Relaxed structures: PtSTe

In PtSTe, one Te atom in 9 was replaced by As, I or Bi. All runs used one cell of 27 atoms, in which the atoms and the lattice relaxed.

As substituting for Te in PtSTe (P3m1), 1 in 9, relaxed in PBE+D3(BJ) (VASP):
{"group": "R3m", "cell": {"a": 11.456, "c": 14.169}, "sites": [["As", "3a", 0, 0, 0.1359], ["Pt", "9b", 0.2176, 0.1088, 0.2274], ["Pt", "9b", 0.2218, 0.1109, 0.895], ["Pt", "9b", 0.2219, 0.4437, 0.2284], ["S", "9b", 0.1086, 0.2171, 0.9786], ["S", "9b", 0.1096, 0.2191, 0.3081], ["S", "9b", 0.1108, 0.5554, 0.3095], ["Te", "3a", 0, 0, 0.4615], ["Te", "3a", 0, 0, 0.7946], ["Te", "18c", 0.0025, 0.3351, 0.7945]]}

I substituting for Te in PtSTe (P3m1), 1 in 9, relaxed in PBE+D3(BJ) (VASP):
{"group": "R3m", "cell": {"a": 11.526, "c": 14.277}, "sites": [["I", "3a", 0, 0, 0.1267], ["Pt", "9b", 0.2203, 0.4406, 0.8968], ["Pt", "9b", 0.2209, 0.1105, 0.5614], ["Pt", "9b", 0.2222, 0.1111, 0.8952], ["S", "9b", 0.1078, 0.5539, 0.6403], ["S", "9b", 0.1078, 0.5539, 0.9784], ["S", "9b", 0.1104, 0.2208, 0.6428], ["Te", "3a", 0, 0, 0.4603], ["Te", "3a", 0, 0, 0.7947], ["Te", "18c", 0.0004, 0.3343, 0.1289]]}

Bi substituting for Te in PtSTe (P3m1), 1 in 9, relaxed in PBE+D3(BJ) (VASP):
{"group": "R3m", "cell": {"a": 11.525, "c": 14.295}, "sites": [["Bi", "3a", 0, 0, 0.1179], ["Pt", "9b", 0.2214, 0.4428, 0.896], ["Pt", "9b", 0.2215, 0.1108, 0.8957], ["Pt", "9b", 0.222, 0.4439, 0.2285], ["S", "9b", 0.1069, 0.2138, 0.9794], ["S", "9b", 0.1089, 0.2177, 0.3061], ["S", "9b", 0.1109, 0.2218, 0.6425], ["Te", "3a", 0, 0, 0.4627], ["Te", "3a", 0, 0, 0.7952], ["Te", "18c", 0.0011, 0.3334, 0.7966]]}
